Relaxed structures: Ca2SnO4

In Ca2SnO4, one O atom in 16 (4-fold site) was replaced by P or As. All runs used one cell of 28 atoms, in which the atoms and the lattice relaxed.

Ca2SnO4 (Pbam), relaxed in r2SCANh:
{"group": "Pbam", "cell": {"a": 5.731, "b": 9.698, "c": 3.256}, "sites": [["Ca", "4g", 0.0701, 0.3184, 0], ["O", "4g", 0.2267, 0.0482, 0], ["O", "4h", 0.1355, 0.8077, 0.5], ["Sn", "2b", 0, 0, 0.5]]}

P substituting for O (4-fold site) in Ca2SnO4 (Pbam), 1 in 16, spin-polarized, relaxed in HSE06:
28
Lattice="0 0 6.5731 5.8408 0.0032 3.2865 0.0051 10.0202 0" pbc="T T T"
O 2.141 3.18 1.653
Sn 2.915 5.047 1.673
O 0.738 8.027 1.65
O 1.222 0.449 3.287
Ca 3.315 1.679 3.287
Ca 0.54 3.138 3.287
O 4.249 4.604 3.287
O 1.603 5.482 3.287
Ca 5.388 6.865 3.287
Ca 2.448 8.227 3.287
O 4.431 9.519 3.287
O 5.057 1.914 4.903
O 2.141 3.18 4.92
Sn 2.915 5.047 4.9
O 3.695 6.904 4.912
O 0.738 8.027 4.923
Sn 5.745 9.949 4.989
P 1.602 0.551 6.573
Ca 3.576 2.313 6.573
Ca 0.349 3.296 6.573
O 4.253 4.561 6.573
O 1.637 5.525 6.573
Ca 5.45 6.794 6.573
Ca 2.503 7.92 6.573
O 4.536 9.386 6.573
O 5.057 1.914 8.243
O 3.695 6.904 8.234
Sn 5.745 9.949 8.157

P substituting for O (4-fold site) in Ca2SnO4 (Pbam), 1 in 16, spin-polarized, relaxed in PBEsol:
28
Lattice="0 0 6.5725 5.8232 0.0097 3.2863 0.0163 9.95 0" pbc="T T T"
O 2.14 3.129 1.652
Sn 2.915 5.012 1.671
O 0.745 7.941 1.655
O 1.233 0.454 3.286
Ca 3.312 1.682 3.286
Ca 0.542 3.125 3.286
O 4.261 4.572 3.286
O 1.584 5.44 3.286
Ca 5.375 6.818 3.286
Ca 2.443 8.174 3.286
O 4.404 9.452 3.286
O 5.05 1.941 4.893
O 2.14 3.129 4.921
Sn 2.915 5.012 4.901
O 3.695 6.884 4.912
O 0.745 7.941 4.917
Sn 5.741 9.886 4.982
P 1.603 0.56 6.573
Ca 3.581 2.282 6.573
Ca 0.366 3.273 6.573
O 4.268 4.528 6.573
O 1.62 5.49 6.573
Ca 5.435 6.743 6.573
Ca 2.495 7.874 6.573
O 4.498 9.343 6.573
O 3.695 6.884 8.233
Sn 5.741 9.886 8.163
O 5.05 1.941 8.252

P substituting for O (4-fold site) in Ca2SnO4 (Pbam), 1 in 16, spin-polarized, relaxed in r2SCAN:
28
Lattice="0 0 6.5819 5.8451 0.0055 3.2909 0.009 9.9966 0" pbc="T T T"
O 2.144 3.164 1.656
Sn 2.92 5.036 1.674
O 0.744 7.998 1.653
O 1.222 0.457 3.291
Ca 3.311 1.685 3.291
Ca 0.533 3.138 3.291
O 4.258 4.587 3.291
O 1.601 5.475 3.291
Ca 5.398 6.846 3.291
Ca 2.453 8.206 3.291
O 4.431 9.492 3.291
O 5.062 1.923 4.905
O 2.144 3.164 4.926
Sn 2.92 5.036 4.908
O 3.703 6.898 4.918
O 0.744 7.998 4.929
Sn 5.753 9.927 4.992
P 1.608 0.55 6.582
Ca 3.585 2.297 6.582
Ca 0.355 3.287 6.582
O 4.267 4.55 6.582
O 1.635 5.516 6.582
Ca 5.454 6.779 6.582
Ca 2.51 7.911 6.582
O 4.536 9.361 6.582
O 3.703 6.898 8.246
Sn 5.753 9.927 8.172
O 5.062 1.923 8.258

P substituting for O (4-fold site) in Ca2SnO4 (Pbam), 1 in 16, spin-polarized, relaxed in r2SCAN+rVV10:
28
Lattice="0 0 6.5629 5.829 0.0075 3.2815 0.0125 9.9497 0" pbc="T T T"
O 0.746 7.956 1.649
O 2.14 3.143 1.65
Sn 2.914 5.013 1.669
O 1.219 0.459 3.281
Ca 3.3 1.682 3.281
Ca 0.53 3.127 3.281
O 4.25 4.563 3.281
O 1.594 5.45 3.281
Ca 5.386 6.812 3.281
Ca 2.448 8.171 3.281
O 4.42 9.447 3.281
O 5.051 1.922 4.888
O 2.14 3.143 4.913
Sn 2.914 5.013 4.894
O 3.696 6.872 4.902
O 0.746 7.956 4.914
Sn 5.739 9.882 4.976
P 1.609 0.549 6.563
Ca 3.581 2.281 6.563
Ca 0.359 3.273 6.563
O 4.262 4.531 6.563
O 1.629 5.49 6.563
Ca 5.44 6.746 6.563
Ca 2.505 7.878 6.563
O 4.52 9.322 6.563
Sn 5.739 9.882 8.15
O 5.051 1.922 8.238
O 3.696 6.872 8.224

P substituting for O (4-fold site) in Ca2SnO4 (Pbam), 1 in 16, spin-polarized, relaxed in r2SCANh:
28
Lattice="0 0 6.5623 5.8328 0.0054 3.2812 0.009 9.9804 0" pbc="T T T"
O 0.742 7.991 1.648
O 2.14 3.164 1.65
Sn 2.913 5.028 1.669
O 1.215 0.455 3.281
Ca 3.302 1.681 3.281
Ca 0.532 3.131 3.281
O 4.244 4.58 3.281
O 1.602 5.466 3.281
Ca 5.387 6.835 3.281
Ca 2.449 8.193 3.281
O 4.428 9.477 3.281
O 5.052 1.913 4.891
O 2.14 3.164 4.912
Sn 2.913 5.028 4.893
O 3.694 6.882 4.903
O 0.742 7.991 4.915
Sn 5.74 9.911 4.978
P 1.605 0.548 6.562
Ca 3.577 2.297 6.562
Ca 0.352 3.282 6.562
O 4.253 4.544 6.562
O 1.636 5.506 6.562
Ca 5.444 6.769 6.562
Ca 2.505 7.897 6.562
O 4.532 9.346 6.562
Sn 5.74 9.911 8.146
O 5.052 1.913 8.233
O 3.694 6.882 8.222

As substituting for O (4-fold site) in Ca2SnO4 (Pbam), 1 in 16, spin-polarized, relaxed in HSE06:
28
Lattice="0 0 6.5752 5.8484 0.0101 3.2876 0.0168 10.093 0" pbc="T T T"
O 2.153 3.226 1.652
Sn 2.919 5.097 1.679
O 0.733 8.074 1.652
O 1.213 0.441 3.288
Ca 3.328 1.673 3.288
Ca 0.57 3.154 3.288
O 4.261 4.654 3.288
O 1.605 5.52 3.288
Ca 5.389 6.918 3.288
Ca 2.45 8.3 3.288
O 4.443 9.597 3.288
O 5.072 1.926 4.902
O 2.153 3.226 4.923
Sn 2.919 5.097 4.896
O 3.694 6.956 4.907
O 0.733 8.074 4.923
Sn 5.754 10.014 4.996
As 1.688 0.56 6.575
Ca 3.617 2.411 6.575
Ca 0.347 3.325 6.575
O 4.268 4.625 6.575
O 1.644 5.57 6.575
Ca 5.459 6.852 6.575
Ca 2.489 7.931 6.575
O 4.556 9.43 6.575
O 5.072 1.926 8.248
O 3.694 6.956 8.244
Sn 5.754 10.014 8.154

As substituting for O (4-fold site) in Ca2SnO4 (Pbam), 1 in 16, spin-polarized, relaxed in PBEsol:
28
Lattice="0 0 6.5729 5.8257 0.0188 3.2865 0.0318 10.0321 0" pbc="T T T"
O 2.152 3.179 1.652
Sn 2.918 5.068 1.677
O 0.742 7.996 1.657
O 1.223 0.446 3.286
Ca 3.319 1.681 3.286
Ca 0.57 3.153 3.286
O 4.271 4.628 3.286
O 1.584 5.483 3.286
Ca 5.376 6.876 3.286
Ca 2.447 8.255 3.286
O 4.416 9.542 3.286
O 5.061 1.955 4.89
O 2.152 3.179 4.921
Sn 2.918 5.068 4.895
O 3.694 6.942 4.904
O 0.742 7.996 4.916
Sn 5.748 9.962 4.987
As 1.697 0.567 6.573
Ca 3.621 2.389 6.573
Ca 0.364 3.302 6.573
O 4.282 4.598 6.573
O 1.627 5.54 6.573
Ca 5.442 6.811 6.573
Ca 2.482 7.891 6.573
O 4.514 9.394 6.573
O 3.694 6.942 8.241
Sn 5.748 9.962 8.159
O 5.061 1.955 8.256

As substituting for O (4-fold site) in Ca2SnO4 (Pbam), 1 in 16, spin-polarized, relaxed in r2SCAN:
28
Lattice="0 0 6.5837 5.8496 0.0132 3.2919 0.0221 10.0715 0" pbc="T T T"
O 2.155 3.211 1.657
Sn 2.924 5.087 1.68
O 0.741 8.048 1.655
O 1.211 0.449 3.292
Ca 3.318 1.682 3.292
Ca 0.56 3.161 3.292
O 4.269 4.638 3.292
O 1.602 5.515 3.292
Ca 5.4 6.9 3.292
Ca 2.456 8.28 3.292
O 4.442 9.572 3.292
O 5.074 1.935 4.904
O 2.155 3.211 4.927
Sn 2.924 5.087 4.903
O 3.703 6.951 4.912
O 0.741 8.048 4.929
Sn 5.759 9.995 4.999
As 1.694 0.56 6.584
Ca 3.623 2.396 6.584
Ca 0.352 3.315 6.584
O 4.282 4.615 6.584
O 1.642 5.561 6.584
Ca 5.462 6.84 6.584
Ca 2.499 7.926 6.584
O 4.553 9.406 6.584
Sn 5.759 9.995 8.168
O 5.074 1.935 8.263
O 3.703 6.951 8.256

As substituting for O (4-fold site) in Ca2SnO4 (Pbam), 1 in 16, spin-polarized, relaxed in r2SCAN+rVV10:
28
Lattice="0 0 6.5638 5.8327 0.0149 3.2819 0.0251 10.0249 0" pbc="T T T"
O 0.742 8.006 1.65
O 2.15 3.19 1.651
Sn 2.917 5.065 1.675
O 1.207 0.452 3.282
Ca 3.305 1.679 3.282
Ca 0.556 3.148 3.282
O 4.26 4.614 3.282
O 1.594 5.49 3.282
Ca 5.388 6.865 3.282
Ca 2.451 8.245 3.282
O 4.43 9.527 3.282
O 5.061 1.933 4.886
O 2.15 3.19 4.913
Sn 2.917 5.065 4.889
O 3.695 6.926 4.895
O 0.742 8.006 4.914
Sn 5.744 9.95 4.982
As 1.696 0.559 6.564
Ca 3.618 2.382 6.564
Ca 0.356 3.301 6.564
O 4.276 4.597 6.564
O 1.634 5.535 6.564
Ca 5.446 6.808 6.564
Ca 2.493 7.895 6.564
O 4.536 9.362 6.564
Sn 5.744 9.95 8.146
O 5.061 1.933 8.242
O 3.695 6.926 8.232

As substituting for O (4-fold site) in Ca2SnO4 (Pbam), 1 in 16, spin-polarized, relaxed in r2SCANh:
28
Lattice="0 0 6.5642 5.8382 0.0125 3.2821 0.0209 10.0528 0" pbc="T T T"
O 0.738 8.039 1.649
O 2.15 3.21 1.651
Sn 2.917 5.078 1.675
O 1.204 0.447 3.282
Ca 3.31 1.676 3.282
Ca 0.558 3.151 3.282
O 4.255 4.629 3.282
O 1.603 5.505 3.282
Ca 5.389 6.887 3.282
Ca 2.452 8.264 3.282
O 4.439 9.554 3.282
O 5.063 1.924 4.891
O 2.15 3.21 4.913
Sn 2.917 5.078 4.889
O 3.694 6.933 4.897
O 0.738 8.039 4.915
Sn 5.746 9.975 4.985
As 1.69 0.558 6.564
Ca 3.614 2.393 6.564
Ca 0.349 3.31 6.564
O 4.267 4.608 6.564
O 1.643 5.55 6.564
Ca 5.451 6.828 6.564
Ca 2.494 7.912 6.564
O 4.55 9.386 6.564
Sn 5.746 9.975 8.143
O 5.063 1.924 8.238
O 3.694 6.933 8.231
